Zr4InO2S (P-6m2)

Zr4InO2S was modelled from Zr4InC2S (P-6m2) by replacing C by O.

How was it computed?
The geometry is from r2SCAN (our DFT code, 500 eV cutoff) under symmetry constraints. Values from PBEsol (our DFT code) follow a separate relaxation.

Computing times, on virtual CPUs of a shared AMD EPYC server
Method | k-points | One run
r2SCAN (our DFT code) | 14×14×3 | 63 s on 1 CPU
PBEsol (our DFT code) | 14×14×3 | 33 s on 1 CPU
mBEEF (VASP) | 14×14×3 | not given
r2SCAN+D3(BJ)-ATM (our DFT code) | 14×14×3 | 42 s on 1 CPU
HSE06 (our DFT code) | 11×11×3 | 57 s on 6 CPUs
One run is the wall time to compute the 8-atom cell from scratch, at fixed geometry with those k-points, plus any analysis of its bands, orbitals and charges, which differs between methods.

The formation energy's elemental references include the S8 molecule. The resistivity is only the part that phonons cause in a perfect, ordered crystal, by the Boltzmann equation with harmonic phonons and no thermal expansion. In tests, half of 74 compounds measured 1.1 to 2 times r2SCAN's value, or 1.2 to 2.1 times PBEsol's, in part from their defects. A quarter measured more, carbides often several times as much, and a few about a third less than was computed. Oxides are less sure: in IrO₂, both functionals give only about a quarter of a clean crystal's value. With a mean free path under about 3 nm a real metal's resistivity begins to saturate. That is left out, and may be why PBEsol puts titanium's and vanadium's about 25% high. Vanadium's is 60% high in r2SCAN, which makes its coupling too strong. The mean over directions is the inverse of the mean conductivity, and is near a polycrystal's value.

What does the calculation predict?
Property | Method and value
Formation energy (eV/atom) | r2SCAN gives −1.780, PBEsol gives −1.745
Volume per atom (Å³) | r2SCAN gives 15.96, PBEsol gives 15.53
Resistivity from phonons at 300 K (mean over directions), in μΩ cm | r2SCAN gives 167.4
Bulk modulus (GPa) | PBEsol gives 159

It has no band gap in r2SCAN, and the states at the Fermi level are mainly Zr d. It has none in HSE06 either.

What is known of its stability?
At 0 K, r2SCAN finds no imaginary vibration in a supercell of 256 atoms.

Where are the atoms?
data_Zr4InO2S
_symmetry_space_group_name_H-M 'P-6m2'
_symmetry_Int_Tables_number 187
_cell_length_a 3.204
_cell_length_b 3.204
_cell_length_c 14.364
_cell_angle_alpha 90
_cell_angle_beta 90
_cell_angle_gamma 120
loop_
_atom_site_label
_atom_site_fract_x
_atom_site_fract_y
_atom_site_fract_z
O1 0.3333 0.6667 0.2735
S1 0 0 0.5
Zr1 0.6667 0.3333 0.3737
Zr2 0 0 0.1729
In1 0.6667 0.3333 0